Relaxed structures: InB2P3

Biaxial strain was applied to InB2P3 in the (11-20) plane. Positive strain is tensile. Indices refer to the conventional cell of the ordered crystal (R3). The atoms and the rest of the lattice relaxed, so that the only stress is the imposed one.

InB2P3 (R3), -1% biaxial strain in the (11-20) plane, relaxed in PBE (GPAW):
12
Lattice="5.1894 -3.3912 3.0649 1.2082 -6.7934 -0.0058 5.1938 -3.3956 -3.0773" pbc="T T T"
P 5.021 -6.197 -2.239
B 7.738 -9.098 -1.998
P 11.084 -12.985 -0.015
B 9.55 -11.189 -0.013
P 7.364 -8.627 -0.016
In 5.778 -6.783 -0.016
P 3.613 -4.233 -0.007
In 2.045 -2.384 -0.009
P 6.704 -4.76 0.931
B 6.472 -10.179 0.993
B 9.05 -7.972 0.96
P 3.8 -7.231 1.307

InB2P3 (R3), +1% biaxial strain in the (11-20) plane, relaxed in PBE (GPAW):
12
Lattice="5.2985 -3.4643 3.0439 1.2326 -6.9307 0.0061 5.2945 -3.4597 -3.0317" pbc="T T T"
P 5.114 -6.311 -2.199
B 7.901 -9.289 -1.961
P 11.336 -13.281 0.017
B 9.688 -11.351 0.014
P 7.521 -8.811 0.016
In 5.927 -6.932 0.015
P 3.678 -4.31 0.008
In 2.078 -2.445 0.008
P 6.824 -4.852 0.929
B 6.608 -10.394 1.022
B 9.244 -8.148 0.984
P 3.881 -7.369 1.271

InB2P3 (R3), +2% biaxial strain in the (11-20) plane, relaxed in PBE (GPAW):
12
Lattice="5.3527 -3.5006 3.0343 1.2448 -6.9993 0.0115 5.3451 -3.4919 -3.011" pbc="T T T"
P 5.161 -6.366 -2.179
B 7.982 -9.386 -1.946
P 11.468 -13.435 0.033
B 9.747 -11.419 0.026
P 7.602 -8.905 0.029
In 6.001 -7.01 0.028
P 3.71 -4.349 0.015
In 2.095 -2.474 0.016
P 6.882 -4.899 0.927
B 6.676 -10.504 1.038
B 9.344 -8.234 0.995
P 3.922 -7.437 1.252

InB2P3 (R3), +2% biaxial strain in the (11-20) plane, other dimensions held, relaxed in PBE (GPAW):
12
Lattice="5.3489 -3.4963 3.0542 1.2448 -6.9993 0 5.3489 -3.4963 -3.0542" pbc="T T T"
P 5.165 -6.373 -2.213
B 7.987 -9.389 -1.986
P 11.469 -13.436 -0.002
B 9.749 -11.421 0
P 7.601 -8.904 0.003
In 5.994 -7.008 0.009
P 3.708 -4.347 0.001
In 2.092 -2.464 0.009
P 6.884 -4.902 0.921
B 6.677 -10.503 1.018
B 9.341 -8.235 0.979
P 3.924 -7.436 1.261
